Relaxed structures: Ca4AsSbO

In Ca4AsSbO, every As atom was replaced by P or Bi. Each began in the structure of Ca4AsSbO, and the atoms and the lattice relaxed within its symmetry.

Ca4PSbO (I4mm), relaxed in PBEsol (Quantum ESPRESSO):
{"group": "I4mm", "cell": {"a": 4.523, "c": 15.872}, "sites": [["Ca", "2a", 0, 0, 0.3365], ["Ca", "2a", 0, 0, 0.6871], ["Ca", "4b", 0, 0.5, 0.4939], ["O", "2a", 0, 0, 0.481], ["P", "2a", 0, 0, 0.8676], ["Sb", "2a", 0, 0, 0.14]]}

Ca4PSbO (I4mm), held on the lattice of Ca4AsSbO, relaxed in PBEsol (Quantum ESPRESSO):
{"group": "I4mm", "cell": {"a": 4.552, "c": 15.971}, "sites": [["Ca", "2a", 0, 0, 0.3367], ["Ca", "2a", 0, 0, 0.6879], ["Ca", "4b", 0, 0.5, 0.4937], ["O", "2a", 0, 0, 0.4802], ["P", "2a", 0, 0, 0.868], ["Sb", "2a", 0, 0, 0.1399]]}
